Relaxed structures from a DFT study of Cu on Ti's site in BaTiO3 (P4mm)

They can include metastable forms and reference structures, such as a clean host or a free molecule. Learned potentials proposed many of the starting structures, and made any amorphous part.

A periodic cell (Ba12CuO36Ti11, charge -1, net moment 2 μB), relaxed in HSE06:
60
Lattice="-3.972 -7.944 -4.1134 3.972 -7.944 4.1134 -7.944 3.972 4.1134" pbc="T T T"
Ti -5.913 -5.989 -2.173
Cu -1.993 -5.96 -2.06
O -1.967 -11.932 -1.998
O -3.931 -9.939 -2.003
O -1.967 -8.025 -1.995
O -5.96 -7.919 -2.001
O -4.026 -5.952 -2.028
O -7.959 -5.931 -1.988
Ba -3.965 -7.929 -0.068
Ba -3.97 -3.996 -0.066
Ba -0.038 -7.945 -0.028
Ba -7.955 -3.986 -0.033
Ba -0.047 -3.977 -0.041
O -1.985 -13.895 0.129
O -5.937 -9.899 0.076
O -1.944 -9.936 0.126
O -9.93 -5.965 0.114
O -5.938 -5.954 0.148
O -5.937 -1.995 0.133
O -1.987 -5.955 0.238
O -1.986 -1.998 0.151
Ti -2.043 -9.956 1.944
Ti -6.047 -9.889 1.913
Ti -10.006 -5.916 1.945
Ti -6.04 -2.043 1.946
O -7.919 -9.882 2.027
Ti -6.016 -5.975 1.958
Ti -2.054 -5.991 2.009
Ti -2.064 -2.026 1.979
O -1.974 -11.886 2.124
O -5.934 -11.806 2.15
O -3.893 -9.886 2.051
O 0.058 -9.915 2.114
O -5.925 -7.922 2.111
O 2.016 -7.907 2.112
O -7.877 -5.969 2.106
O 0.039 -5.943 2.134
O -5.928 -3.954 2.117
O -7.885 -1.988 2.077
O -3.935 -1.98 2.121
O -5.946 0.027 2.103
O -1.952 -7.93 2.154
O -3.94 -5.957 2.155
O -1.975 -3.945 2.15
O -5.939 -10.109 3.966
Ba -7.956 -7.967 4.086
Ba -3.999 -7.979 4.089
Ba 0.009 -7.956 4.076
Ba -4 -3.983 4.111
Ba 0.004 -3.973 4.095
Ba -4.005 0.019 4.063
O -5.951 -5.938 4.226
O -5.986 -1.973 4.213
O -1.978 -5.926 4.277
Ti -5.997 -6 6.044
Ti -6.034 -1.975 6.038
Ti -1.992 -6.038 6.097
O -5.937 -7.902 6.164
O -3.933 -5.936 6.236
Ba -3.992 -3.973 8.195

A periodic cell (Ba12CuO36Ti11, charge -1, net moment 2 μB), relaxed in DD-RSH-CAM:
60
Lattice="-3.972 -7.944 -4.1134 3.972 -7.944 4.1134 -7.944 3.972 4.1134" pbc="T T T"
Ti -5.917 -5.994 -2.176
O -1.961 -11.939 -2.004
O -3.917 -9.94 -2.013
O -1.969 -8.03 -2.031
O -5.962 -7.923 -2.003
O -4.062 -5.955 -2.004
Cu -2.001 -5.968 -2.002
O -7.963 -5.932 -1.984
Ba -3.971 -7.934 -0.06
Ba -3.979 -3.989 -0.057
Ba -0.041 -11.932 -0.031
Ba -0.036 -7.944 -0.03
Ba -7.942 -3.985 -0.044
Ba -0.043 -3.972 -0.041
O -1.985 -13.896 0.135
O -5.931 -9.906 0.05
O -1.948 -9.931 0.138
O -9.927 -5.968 0.114
O -5.939 -1.997 0.147
O -5.952 -5.959 0.171
O -1.985 -5.957 0.245
O -1.975 -1.989 0.158
Ti -2.048 -9.951 1.945
Ti -6.041 -9.938 1.876
Ti -10.002 -5.916 1.932
O -7.903 -9.907 2.02
Ti -6.019 -5.988 1.973
Ti -2.056 -5.986 2.009
Ti -6.04 -2.039 1.958
Ti -2.068 -2.027 1.982
O -1.978 -11.88 2.119
O -5.939 -11.828 2.135
O -3.899 -9.901 2.053
O 0.052 -9.911 2.104
O -5.927 -7.942 2.129
O 2.015 -7.897 2.106
O -7.874 -5.972 2.112
O 0.049 -5.948 2.125
O -5.931 -3.964 2.117
O -1.972 -3.952 2.147
O -7.859 -1.989 2.093
O -3.92 -1.988 2.121
O -5.941 0.03 2.103
O -1.958 -7.933 2.155
O -3.93 -5.964 2.162
O -5.941 -9.94 3.953
Ba -3.969 -7.962 4.101
Ba 0.009 -7.96 4.076
Ba 3.929 -7.952 4.067
Ba -4.009 -3.988 4.101
Ba 0.006 -3.982 4.082
Ba -4.006 0.008 4.065
O -5.955 -5.943 4.23
O -5.978 -1.979 4.217
O -1.975 -5.942 4.265
Ti -6.003 -6.004 6.044
Ti -6.034 -1.98 6.035
Ti -1.987 -6.015 6.082
O -5.939 -7.864 6.185
O -3.924 -5.932 6.224

A periodic cell (Ba12CuO36Ti11, charge -1, atomic moments summing to 2 μB), relaxed in r2SCAN:
60
Lattice="-3.972 -7.944 -4.1134 3.972 -7.944 4.1134 -7.944 3.972 4.1134" pbc="T T T"
Ti -5.947 -5.976 -2.149
O -1.965 -11.922 -1.996
O -3.945 -9.943 -2.005
O -1.977 -7.99 -2.021
O -5.958 -7.934 -1.996
O -4.009 -5.958 -2.026
O -7.938 -5.95 -2.008
O -1.977 -3.929 -2.024
Ba -3.979 -7.939 -0.036
Ba -7.982 -3.958 -0.006
Ba -3.968 -3.991 -0.047
O -1.994 -13.898 0.105
O -5.947 -9.922 0.11
O -1.973 -9.931 0.107
O -9.929 -5.971 0.101
O -1.984 -5.953 0.13
O -5.954 -5.942 0.109
O -5.938 -1.986 0.105
O -1.98 -1.981 0.118
Ti -6.006 -9.954 2.014
Ti -2.023 -9.951 1.965
Ti -6.003 -5.981 1.964
Ti -2.035 -5.986 1.983
Ti -9.98 -5.942 1.965
Cu -9.944 -1.986 2.013
Ti -6.009 -2.02 1.963
Ti -2.034 -2.011 1.976
O -5.939 -11.904 2.09
O -1.979 -11.895 2.109
O -7.92 -9.923 2.086
O -3.925 -9.915 2.093
O 0.029 -9.911 2.101
O -5.932 -7.913 2.095
O -1.967 -7.927 2.117
O 2.005 -7.93 2.114
O -7.905 -5.96 2.105
O -3.938 -5.95 2.112
O 0.03 -5.953 2.103
O -5.928 -3.953 2.11
O -1.974 -3.957 2.119
O -7.899 -1.979 2.085
O -3.946 -1.981 2.107
O -5.936 0.014 2.106
Ba -7.931 -11.899 4.114
O -5.952 -9.943 4.103
Ba -7.93 -7.97 4.111
Ba -4.006 -7.971 4.113
Ba -0.004 -7.952 4.091
Ba -7.974 -3.964 4.073
Ba -3.983 -3.976 4.106
Ba -0.02 -3.974 4.099
Ba -7.974 -0.01 4.073
Ba -3.982 -0.004 4.098
O -1.978 -5.958 4.211
O -5.954 -5.941 4.206
O -5.96 -1.983 4.211
Ti -5.986 -5.973 6.065
Ti -1.997 -5.994 6.078
Ti -6.009 -1.982 6.07
O -3.945 -5.944 6.218
